NiPdAu4Sn8 (C2/m)

NiPdAu4Sn8 was built from PdCu2Sn4 (R-3m) by replacing Cu by Au, then replacing 50% of the Pd by Ni in an ordered pattern.

How was it computed?
We optimised the atoms and lattice with plane-wave r2SCAN in VASP, keeping the symmetry. For comparison we relaxed it with PBEsol (VASP) and the machine-learned potential MACE-MPA-0.

Computing times, on virtual CPUs of a shared Intel Xeon server
Method | k-points | One run
r2SCAN (VASP) | 7×4×7 | not given
r2SCAN (GPAW) | 7×4×7 | 31 min on 8 CPUs
PBEsol (VASP) | 7×4×7 | not given
MACE-MPA-0 | n/a | under 1 s on 1 CPU
One run is the wall time to compute the 14-atom cell from scratch, at fixed geometry with those k-points, plus any analysis of its bands, orbitals and charges, which differs between methods.

The properties listed below are for a state with no moment on Ni. The density of states is a broadened average over interpolated bands, and can be 20% or more from the value at the Fermi level itself.

Where are the atoms?
The crystal is monoclinic (C2/m). Its primitive cell in POSCAR format:
NiPdAu4Sn8
1.0
2.1941 -3.8003 0
6.6685 3.8501 0.0743
-2.1301 1.3037 9.3287
Au Ni Pd Sn
4 1 1 8
Direct
0.1392 0.0548 0.2784
0.6467 0.5614 0.2935
0.8608 0.9452 0.7216
0.3533 0.4386 0.7065
0 0 0
0.5 0.5 0
0.2998 0.0923 0.5997
0.8023 0.5996 0.6045
0.7002 0.9077 0.4003
0.1977 0.4004 0.3955
0.0599 0.6954 0.1198
0.5543 0.1787 0.1086
0.9401 0.3046 0.8802
0.4457 0.8213 0.8914

What does the calculation predict?
Formation energy (eV/atom): r2SCAN gives −0.143, PBEsol gives −0.232, MACE-MPA-0 gives −0.199
Volume per atom (Å³): r2SCAN gives 22.54, PBEsol gives 22.09, MACE-MPA-0 gives 23.32
Bulk modulus (GPa): MACE-MPA-0 gives 73
Density of states within 0.4 eV of E_F (states/eV per atom): r2SCAN gives 0.40, PBEsol gives 0.42

It has no band gap in r2SCAN.

What is known of its stability?
At 0 K, MACE-MPA-0 finds no imaginary vibration in a supercell of 28 atoms.